Computed properties of In2IClBr4 (P1)

In2IClBr4 was modelled from InClBr2 (Cm) by replacing 50% of the Cl by I in an ordered pattern.

Method
The geometry is from HSE06+D3 (VASP, 450 eV cutoff). Values from r2SCAN+D3(BJ) (our DFT code) and the machine-learned potential MACE-MPA-0+D3(BJ) follow a separate relaxation.

Computing times, on virtual CPUs of a shared AMD EPYC server
Method | k-points | One run
HSE06+D3 (VASP) | 2×2×2 | not given
r2SCAN+D3(BJ) (our DFT code) | 5×5×4 | 2.6 min on 1 CPU
MS0 (VASP) | 5×5×4 | not given
r2SCAN+rVV10 (VASP) | 5×5×4 | not given
B1WC (VASP) | 3×3×2 | not given
HSE06+BSE (VASP) | 5×5×5 | not given
MACE-MPA-0+D3(BJ) | n/a | under 1 s on 1 CPU
One run is the wall time to compute the 8-atom cell from scratch, at fixed geometry with those k-points, plus any analysis of its bands, orbitals and charges, which differs between methods. Semilocal runs correct the energies, forces and stresses of HSE06+D3 (VASP) for a coarse k-mesh, and a single run's time leaves them out. The time of a method with +BSE in its name includes its semilocal bands and screening, but not the run whose gap it borrows.

Spin-orbit coupling is left out of the properties listed below, though the crystal holds I. The formation energy's elemental references include the Br2 molecule and the I2 molecule. HSE06+D3 (VASP): In tests on layered crystals, this functional mostly had a layer's own lattice within 1%, but put the layers 2 to 3% too far apart. The HSE06+D3 k-mesh is coarse, which can put its gap about 0.1 eV off.

Properties
Property | HSE06+D3 | r2SCAN+D3(BJ) | MACE-MPA-0+D3(BJ)
Band gap (eV) | 3.45 | 2.69 | n/a
Formation energy (eV/atom) | n/a | −1.204 | −1.129
Volume per atom (Å³) | 33.68 | 32.45 | 32.49
Bulk modulus (GPa) | n/a | n/a | 10
Harmonic-mean hole mass (m_e) | n/a | 1.33 | n/a

In HSE06+D3 the gap is indirect; the valence edge is mainly I p and Br p; the conduction edge is mainly In s and Br p. rVV10 in our DFT code disagrees on the band gap, giving 1.66 eV. Excitons were added by the Bethe-Salpeter equation (HSE06+BSE, in VASP), on r2SCAN bands moved rigidly to the gap of HSE06+D3. In tests, such excitons' binding energies lay 10 to 90% above those of published calculations. The ions are held still. In a polar crystal their screening weakens the real binding, at times severalfold if it is well under 1 eV. In HSE06+BSE, the lowest direct exciton's binding energy is 1.10 eV. The binding energy counts from the smallest direct gap, and that exciton is dark or weak.

Stability
At 0 K, HSE06+D3 finds no imaginary vibration at the zone centre.

Structure
The crystal is triclinic, P1 (No. 1), with a = 6.722 Å, b = 6.847 Å, c = 7.024 Å, α = 72.0°, β = 81.0°, γ = 61.2°. Its sites are I (0.656, 0.421, 0.253); Cl (0.357, 0.073, 0.205); Br (0.992, 0.784, 0.228), (0.006, 0.214, 0.763), (0.352, 0.571, 0.769), (0.646, 0.931, 0.761); In (0.330, 0.836, 0.997), (0.662, 0.167, 0.995).